Orthorhombic Li2MgNiF7 from first principles

The starting structure is that of Na2MgFeF7 (Imma), with Fe replaced by Ni, and Na replaced by Li.

Method
VASP relaxed the atoms and the lattice in PBE+U, with PBE PAW potentials (Li_sv, F, Mg, Ni_pv), a 520 eV cutoff, Gaussian smearing of 0.05 eV, U = 6.2 eV on Ni d and 5×5×5 k-points along the computed cell's own vectors. r2SCAN was run once at that geometry, with no U, from the same starting spins. The spins are collinear and spin–orbit coupling is left out, so no moment has an orbital part. An atom's moment is the part within a sphere round it, so the atoms' moments needn't add up to the cell's. In a test, such moments on V to Ni lay typically 0.2 to 0.4 μB from measured ordered moments. In a test, a search of spin orders like the one below ended with antiparallel spins for three in four known antiferromagnets, and with parallel ones for seven in eight ferromagnets.

Computing times, on virtual CPUs of a shared Intel Xeon server
Method | k-points | Work | Runs | Total CPU time
PBE+U (VASP) | 5×5×5 | 1 cell of 22 atoms, relaxed | 9 | 68 h
r2SCAN (VASP) | 5×5×5 | 1 cell of 22 atoms, fixed geometry | 1 | 2.4 h
A total includes any relaxation, mostly from another method's geometry, and further runs for band edges, spin states, other properties or references, whose cells and meshes can differ.

A machine-learned potential finds that the relaxed structure, once disturbed, distorts and gains about 34 meV per atom or more. The PBE+U formation energy is against the pure elements, each relaxed by the same method but with no U on Ni. It includes the fitted corrections of Wang et al. (2021) that the Materials Project uses: −0.462 eV for each F and −2.541 eV for each Ni. In a test on known compounds, such values lay typically 0.05 eV per atom from measured enthalpies, and over 0.18 in one case of ten. It doesn't show whether the crystal is stable against other compounds.

Structure
The crystal is orthorhombic (Imma). Its 22-atom cell in extended XYZ format, in Å:
22
Lattice="-3.5905 5.0851 3.4764 3.5905 -5.0851 3.4764 3.5905 5.0851 -3.4764" pbc="T T T"
Li 0 0 0
Li 0 5.085 0
Li 1.795 -2.543 1.738
Li 1.795 2.543 -1.738
F 0 0.797 5.263
F 3.591 -0.797 1.786
F 1.416 1.219 3.155
F -1.416 3.866 3.155
F 1.416 3.866 3.155
F 2.175 6.305 -0.322
F 1.416 -1.219 3.798
F 2.175 1.219 0.322
F 5.006 1.219 0.322
F 2.175 3.866 0.322
F 3.591 2.543 2.44
F 3.591 4.288 -1.786
F 0 5.882 1.69
F 0 2.543 1.037
Mg -1.795 2.543 1.738
Mg 1.795 2.543 1.738
Ni 0 0 3.476
Ni 3.591 0 0

Spin moments in μB, in the same order of atoms:
PBE+U: 0.00 0.00 0.00 0.00 0.10 −0.10 0.10 −0.10 −0.10 0.10 0.10 −0.10 −0.10 0.10 0.00 0.10 −0.10 0.00 0.00 0.00 2.34 −2.34
r2SCAN: 0.00 0.00 0.00 0.00 0.08 −0.08 −0.02 0.02 0.02 −0.02 −0.02 0.02 0.02 −0.02 0.00 0.08 −0.08 0.00 0.00 0.00 0.91 −0.91

Results
Property | Method and value
Net spin moment of the 22-atom cell | PBE+U gives 0.00 μB, r2SCAN gives 0.00 μB
Formation energy | PBE+U gives −2.848 eV/atom
Volume | PBE+U gives 11.54 Å³ per atom

In PBE+U the state given has antiparallel spins that cancel, and a gap at the computed k-points. Its spins started with sizes of 1 μB on Ni. The crystal was first relaxed from a start with parallel spins, and one other pattern of signs was then tried at that geometry. That lay 2 meV per atom of Ni below the first state, so it was relaxed in its turn and is the one given. The first had parallel spins, with a net moment of 6.00 μB for this cell. So small a difference leaves the true order open. The relaxation kept the symmetry of the atoms and their starting spins. Any distortions of under 0.02 Å were then averaged out. r2SCAN reached another spin state than PBE+U did.